Relaxed structures: Sc4Au3In

Films of Sc4Au3In with (11-20) faces were cut to different thicknesses. Each has the bulk's composition, and bare surfaces. Indices refer to the conventional cell of the ordered crystal (R-3m). On the cubic axes of the simpler crystal in which In and Au aren't told apart, (11-20) is of the type {110}. The in-plane lattice was held at the bulk's, and all atoms relaxed.

Sc4Au3In (R-3m), relaxed in PBEsol:
{"group": "R-3m", "cell": {"a": 4.797, "c": 23.555}, "sites": [["Au", "3a", 0, 0, 0], ["Au", "6c", 0, 0, 0.241], ["In", "3b", 0, 0, 0.5], ["Sc", "6c", 0, 0, 0.1192], ["Sc", "6c", 0, 0, 0.3707]]}

The (11-20) surface of Sc4Au3In (R-3m), 4.8 Å film, relaxed in r2SCAN:
16
Lattice="8.3963 -0.0014 0 -2.7889 7.906 0 0 0 15.3987" pbc="T T F"
In 4.198 -0.001 6.051
Sc 6.987 1.065 6.538
Sc 4.219 3.045 6.496
Sc 1.389 4.86 6.496
Sc -1.38 6.84 6.538
Au 1.534 1.974 6.756
Au -1.394 3.953 6.775
Au 4.073 5.931 6.756
Au 0 0 8.624
Au 5.468 1.978 8.643
Au 0.14 5.927 8.643
Sc 2.783 0.907 8.903
Sc 0.014 2.887 8.861
Sc 5.593 5.018 8.861
Sc 2.824 6.998 8.903
In 2.804 3.952 9.348

The (11-20) surface of Sc4Au3In (R-3m), 4.8 Å film, relaxed in PBEsol:
16
Lattice="8.3257 0.0001 0 -2.764 7.8355 0 0 0 15.3987" pbc="T T F"
In 4.163 0 6.161
Sc 6.953 1.056 6.526
Sc 4.187 3.037 6.478
Sc 1.375 4.799 6.478
Sc -1.391 6.78 6.526
Au 1.523 1.947 6.788
Au -1.382 3.918 6.772
Au 4.039 5.888 6.788
Au 0 0 8.627
Au 5.421 1.971 8.61
Au 0.141 5.865 8.61
Sc 2.757 0.881 8.921
Sc -0.009 2.862 8.873
Sc 5.571 4.974 8.873
Sc 2.805 6.955 8.921
In 2.781 3.918 9.238

The (11-20) surface of Sc4Au3In (R-3m), 7.2 Å film, relaxed in r2SCAN:
24
Lattice="8.3963 -0.0014 0 -2.7889 7.906 0 0 0 17.7975" pbc="T T F"
In 4.198 -0.001 5.952
Sc 7.007 1.029 6.531
Sc 4.293 2.982 6.458
Sc 1.315 4.922 6.458
Sc -1.4 6.875 6.531
Au -1.394 3.953 6.734
Au 1.506 1.932 6.761
Au 4.101 5.973 6.761
Au 0 0 8.899
Sc 2.84 0.855 8.899
Au 5.443 2.035 8.899
Sc -0.047 2.886 8.899
In 2.804 3.952 8.899
Sc 5.654 5.018 8.899
Au 0.164 5.869 8.899
Sc 2.767 7.049 8.899
Au 1.506 1.932 11.036
Au 4.101 5.973 11.036
Au -1.394 3.953 11.063
Sc 7.007 1.029 11.267
Sc 4.293 2.982 11.339
Sc 1.315 4.922 11.339
Sc -1.4 6.875 11.267
In 4.198 -0.001 11.846

The (11-20) surface of Sc4Au3In (R-3m), 7.2 Å film, relaxed in PBEsol:
24
Lattice="8.3257 0.0001 0 -2.764 7.8355 0 0 0 17.7975" pbc="T T F"
In 4.163 0 6.046
Sc 6.965 1.026 6.537
Sc 4.253 2.976 6.465
Sc 1.309 4.86 6.465
Sc -1.403 6.81 6.537
Au -1.382 3.918 6.749
Au 1.495 1.913 6.775
Au 4.067 5.922 6.775
Au 0 0 8.899
Sc 2.812 0.846 8.899
Au 5.392 2.028 8.899
Sc -0.046 2.861 8.899
In 2.781 3.918 8.899
Sc 5.607 4.974 8.899
Au 0.17 5.808 8.899
Sc 2.75 6.989 8.899
Au 1.495 1.913 11.023
Au -1.382 3.918 11.049
Au 4.067 5.922 11.023
Sc 6.965 1.026 11.261
Sc 4.253 2.976 11.332
Sc 1.309 4.86 11.332
Sc -1.403 6.81 11.261
In 4.163 0 11.752

The (11-20) surface of Sc4Au3In (R-3m), 9.6 Å film, relaxed in r2SCAN:
32
Lattice="8.3963 -0.0014 0 -2.7889 7.906 0 0 0 20.1962" pbc="T T F"
In 4.198 -0.001 6.224
Sc 4.284 3.081 6.325
Sc 1.324 4.824 6.325
Sc 7.073 1.06 6.509
Sc -1.466 6.845 6.509
Au 1.498 1.942 6.737
Au -1.394 3.953 6.743
Au 4.11 5.963 6.737
Au 5.323 1.981 8.66
Au 0.284 5.924 8.66
Au 0 0 8.775
In 2.804 3.952 8.753
Sc -0.069 2.916 8.931
Sc 5.676 4.989 8.931
Sc 2.72 0.887 8.96
Sc 2.888 7.018 8.96
Sc 4.282 3.065 11.237
Sc 1.325 4.84 11.237
Sc 7.071 1.036 11.265
Sc -1.463 6.869 11.265
In 4.198 -0.001 11.443
Au -1.394 3.953 11.421
Au 1.679 1.971 11.537
Au 3.929 5.934 11.537
Au 0 0 13.453
Au 5.504 2.01 13.459
Au 0.103 5.895 13.459
Sc -0.071 2.892 13.687
Sc 5.679 5.013 13.687
Sc 2.718 0.871 13.871
Sc 2.889 7.034 13.871
In 2.804 3.952 13.972

The (11-20) surface of Sc4Au3In (R-3m), 9.6 Å film, relaxed in PBEsol:
32
Lattice="8.3257 0.0001 0 -2.764 7.8355 0 0 0 20.1962" pbc="T T F"
In 4.163 0 6.318
Sc 4.247 3.063 6.337
Sc 1.315 4.773 6.337
Sc 7.02 1.054 6.518
Sc -1.459 6.782 6.518
Au 1.493 1.92 6.768
Au -1.382 3.918 6.768
Au 4.069 5.915 6.768
Au 5.294 1.967 8.656
Au 0.268 5.868 8.656
Au 0 0 8.764
In 2.781 3.918 8.751
Sc -0.066 2.89 8.947
Sc 5.628 4.946 8.947
Sc 2.7 0.883 8.985
Sc 2.862 6.953 8.985
Sc 7.01 1.028 11.249
Sc 4.244 3.035 11.211
Sc 1.318 4.8 11.211
Sc -1.448 6.808 11.249
In 4.163 0 11.445
Au -1.382 3.918 11.432
Au 1.65 1.951 11.54
Au 3.912 5.885 11.54
Au 0 0 13.428
Au 5.451 1.997 13.428
Au 0.111 5.838 13.428
Sc -0.077 2.864 13.678
Sc 5.638 4.972 13.678
Sc 2.697 0.855 13.859
In 2.781 3.918 13.878
Sc 2.865 6.98 13.859

The (11-20) surface of Sc4Au3In (R-3m), 12.0 Å film, relaxed in r2SCAN:
40
Lattice="8.3963 -0.0014 0 -2.7889 7.906 0 0 0 22.5949" pbc="T T F"
In 4.198 -0.001 6.023
Sc 4.274 3.031 6.425
Sc 1.334 4.874 6.425
Sc 7.041 1.059 6.495
Sc -1.433 6.845 6.495
Au 1.464 1.975 6.72
Au 4.143 5.929 6.72
Au -1.394 3.953 6.77
Au 0 0 8.796
Au 5.388 1.977 8.786
Au 0.22 5.927 8.786
Sc 2.742 0.888 8.85
Sc -0.06 2.877 8.95
In 2.804 3.952 8.906
Sc 5.667 5.027 8.95
Sc 2.866 7.016 8.85
In 4.198 -0.001 11.297
Sc 7.098 0.947 11.297
Au 1.728 2.083 11.297
Sc 4.379 2.991 11.297
Au -1.394 3.953 11.297
Sc 1.229 4.914 11.297
Au 3.879 5.821 11.297
Sc -1.49 6.958 11.297
Sc -0.06 2.877 13.645
Sc 5.667 5.027 13.645
Sc 2.742 0.888 13.745
In 2.804 3.952 13.689
Sc 2.866 7.016 13.745
Au 0 0 13.799
Au 5.388 1.977 13.809
Au 0.22 5.927 13.809
Au -1.394 3.953 15.825
Au 1.464 1.975 15.875
Au 4.143 5.929 15.875
Sc 7.041 1.059 16.1
Sc -1.433 6.845 16.1
Sc 4.274 3.031 16.17
Sc 1.334 4.874 16.17
In 4.198 -0.001 16.572

The (11-20) surface of Sc4Au3In (R-3m), 12.0 Å film, relaxed in PBEsol:
40
Lattice="8.3257 0.0001 0 -2.764 7.8355 0 0 0 22.5949" pbc="T T F"
In 4.163 0 6.147
Sc 4.238 3.021 6.45
Sc 1.324 4.814 6.45
Sc 6.995 1.056 6.522
Sc -1.433 6.78 6.522
Au 1.458 1.954 6.758
Au -1.382 3.918 6.81
Au 4.104 5.882 6.758
Au 0 0 8.804
Au 5.344 1.968 8.793
Au 0.218 5.868 8.793
Sc 2.719 0.881 8.879
In 2.781 3.918 8.918
Sc 2.842 6.954 8.879
Sc -0.057 2.853 8.977
Sc 5.619 4.983 8.977
In 4.163 0 11.297
Sc 7.036 0.938 11.297
Au 1.695 2.059 11.297
Sc 4.333 2.961 11.297
Au -1.382 3.918 11.297
Sc 1.229 4.875 11.297
Au 3.867 5.777 11.297
Sc -1.474 6.898 11.297
Sc -0.057 2.853 13.618
Sc 5.619 4.983 13.618
Sc 2.719 0.881 13.716
In 2.781 3.918 13.677
Sc 2.842 6.954 13.716
Au 0 0 13.791
Au 5.344 1.968 13.802
Au 0.218 5.868 13.802
Au 1.458 1.954 15.837
Au -1.382 3.918 15.785
Au 4.104 5.882 15.837
Sc 6.995 1.056 16.073
Sc 4.238 3.021 16.145
Sc 1.324 4.814 16.145
Sc -1.433 6.78 16.073
In 4.163 0 16.448
